Ag2PtCu4Al3 (P3m1)

Ag2PtCu4Al3 was modelled from Co2PtCu4Al3 (P3m1; itself made from Cu2Al3 by substitution) by replacing Co by Ag.

How was it computed?
VASP relaxed the cell in r2SCAN, with PBE PAW potentials (Al, Cu, Ag, Pt), a 500 eV cutoff, Gaussian smearing of 0.1 eV. A copy was also relaxed with the machine-learned potential MACE-MPA-0 and BEEF-vdW (VASP).

Computing times, on virtual CPUs of a shared Intel Xeon server
Method | k-points | One run
r2SCAN (VASP) | 10×10×4 | not given
r2SCAN (GPAW) | 10×10×4 | 4 min on 8 CPUs
BEEF-vdW (VASP) | 10×10×4 | not given
r2SCAN+rVV10 (VASP) | 10×10×4 | not given
MACE-MPA-0 | n/a | under 1 s on 1 CPU
One run is the wall time to compute the 10-atom cell from scratch, at fixed geometry with those k-points, plus any analysis of its bands, orbitals and charges, which differs between methods.

A machine-learned potential finds that this structure, once disturbed, distorts and gains at least 113 meV per atom. BEEF-vdW is a GGA with nonlocal correlation for dispersion forces, fitted with surface chemistry in mind. The density of states is a broadened average over interpolated bands, and can be 20% or more from the value at the Fermi level itself.

Where are the atoms?
data_Ag2PtCu4Al3
_symmetry_space_group_name_H-M 'P3m1'
_symmetry_Int_Tables_number 156
_cell_length_a 4.224
_cell_length_b 4.224
_cell_length_c 10.204
_cell_angle_alpha 90
_cell_angle_beta 90
_cell_angle_gamma 120
loop_
_atom_site_label
_atom_site_fract_x
_atom_site_fract_y
_atom_site_fract_z
Al1 0 0 0.15
Al2 0.3333 0.6667 0.2994
Al3 0.6667 0.3333 0.7357
Ag1 0.6667 0.3333 0.9984
Ag2 0 0 0.6364
Cu1 0 0 0.3881
Cu2 0.3333 0.6667 0.0632
Cu3 0 0 0.9034
Cu4 0.3333 0.6667 0.5321
Pt1 0.3333 0.6667 0.7934

What does the calculation predict?
Property | r2SCAN | MACE-MPA-0 | BEEF-vdW
Formation energy (eV/atom) | −0.063 | −0.083 | −0.044
Volume per atom (Å³) | 15.77 | 16.27 | 16.66
Bulk modulus (GPa) | n/a | 97 | n/a
Density of states at E_F (states/eV per atom) | 0.34 | n/a | 0.36

It has no band gap in r2SCAN.

What is known of its stability?
At 0 K, MACE-MPA-0 finds a vibration that is very soft or unstable.